Computed properties of Ti5Al3 (Fmmm)

The starting structure is a calculated one from the Alexandria database (agm005534761).

How was it computed?
Structure relaxed by r2SCAN in the program VASP. Relaxed separately: PBEsol (VASP) and the machine-learned potential MACE-MPA-0.

Computing times, on virtual CPUs of a shared Intel Xeon server
Method | k-points | One run
r2SCAN (VASP) | 9×9×9 | not given
r2SCAN (GPAW) | 9×9×9 | 9.3 min on 8 CPUs
PBEsol (VASP) | 9×9×9 | not given
rMS-RPBEl (VASP) | 9×9×9 | not given
MACE-MPA-0 | n/a | under 1 s on 1 CPU
One run is the wall time to compute the 8-atom cell from scratch, at fixed geometry with those k-points, plus any analysis of its bands, orbitals and charges, which differs between methods.

The density of states is a broadened average over interpolated bands, and can be 20% or more from the value at the Fermi level itself.

What does the calculation predict?
Property | Method and value
Formation energy (eV/atom) | r2SCAN gives −0.317, PBEsol gives −0.296, MACE-MPA-0 gives −0.301
Volume per atom (Å³) | r2SCAN gives 16.40, PBEsol gives 16.01, MACE-MPA-0 gives 16.60
Bulk modulus (GPa) | MACE-MPA-0 gives 121
Density of states within 0.4 eV of E_F (states/eV per atom) | r2SCAN gives 1.04, PBEsol gives 1.11

It has no band gap in r2SCAN, and the states at the Fermi level are mainly Ti d. The force field EAM disagrees on the bulk modulus, giving 81 GPa.

What is known of its stability?
At 0 K, MACE-MPA-0 finds no imaginary vibration in a supercell of 64 atoms.

Where are the atoms?
data_Ti5Al3
_symmetry_space_group_name_H-M 'Fmmm'
_symmetry_Int_Tables_number 69
_cell_length_a 5.731
_cell_length_b 8.05
_cell_length_c 11.378
_cell_angle_alpha 90
_cell_angle_beta 90
_cell_angle_gamma 90
loop_
_atom_site_label
_atom_site_fract_x
_atom_site_fract_y
_atom_site_fract_z
Al1 0 0 0.5
Al2 0 0 0.2506
Ti1 0 0 0
Ti2 0.25 0.25 0.1231